Relaxed structures: Pd3TlH

One point defect at a time was put into Pd3TlH: H vacancy; Pd vacancy. The perfect cell has 40 atoms. Its lattice was held, and the atoms relaxed.

A neutral H vacancy in Pd3TlH (Pm-3m), 40-atom cell, relaxed in r2SCAN (VASP):
{"group": "Pm-3m", "cell": {"a": 8.193}, "sites": [["H", "1b", 0.5, 0.5, 0.5], ["H", "3c", 0, 0.5, 0.5], ["H", "3d", 0, 0, 0.5], ["Pd", "6e", 0, 0, 0.2489], ["Pd", "6f", 0.2501, 0.5, 0.5], ["Pd", "12h", 0, 0.2501, 0.5], ["Tl", "8g", 0.2485, 0.2485, 0.2485]]}

A neutral H vacancy in Pd3TlH (Pm-3m), 40-atom cell, relaxed in PBEsol (VASP):
{"group": "Pm-3m", "cell": {"a": 8.113}, "sites": [["H", "1b", 0.5, 0.5, 0.5], ["H", "3c", 0, 0.5, 0.5], ["H", "3d", 0, 0, 0.5], ["Pd", "6e", 0, 0, 0.2486], ["Pd", "6f", 0.25, 0.5, 0.5], ["Pd", "12h", 0, 0.25, 0.5], ["Tl", "8g", 0.2487, 0.2487, 0.2487]]}

A neutral Pd vacancy in Pd3TlH (Pm-3m), 40-atom cell, relaxed in r2SCAN (VASP):
{"group": "P4/mmm", "cell": {"a": 8.193, "c": 8.193}, "sites": [["H", "2g", 0, 0, 0.2629], ["H", "2h", 0.5, 0.5, 0.2421], ["H", "4i", 0, 0.5, 0.2468], ["Pd", "1b", 0, 0, 0.5], ["Pd", "1c", 0.5, 0.5, 0], ["Pd", "1d", 0.5, 0.5, 0.5], ["Pd", "2e", 0, 0.5, 0.5], ["Pd", "2f", 0, 0.5, 0], ["Pd", "8s", 0, 0.2479, 0.2497], ["Pd", "8t", 0.2496, 0.5, 0.2482], ["Tl", "4j", 0.2434, 0.2434, 0], ["Tl", "4k", 0.2512, 0.2512, 0.5]]}

A neutral Pd vacancy in Pd3TlH (Pm-3m), 40-atom cell, relaxed in PBEsol (VASP):
{"group": "P4/mmm", "cell": {"a": 8.113, "c": 8.113}, "sites": [["H", "2g", 0, 0, 0.2586], ["H", "2h", 0.5, 0.5, 0.2451], ["H", "4i", 0, 0.5, 0.2485], ["Pd", "1b", 0, 0, 0.5], ["Pd", "1c", 0.5, 0.5, 0], ["Pd", "1d", 0.5, 0.5, 0.5], ["Pd", "2e", 0, 0.5, 0.5], ["Pd", "2f", 0, 0.5, 0], ["Pd", "8s", 0, 0.248, 0.2498], ["Pd", "8t", 0.2496, 0.5, 0.2481], ["Tl", "4j", 0.2436, 0.2436, 0], ["Tl", "4k", 0.2511, 0.2511, 0.5]]}
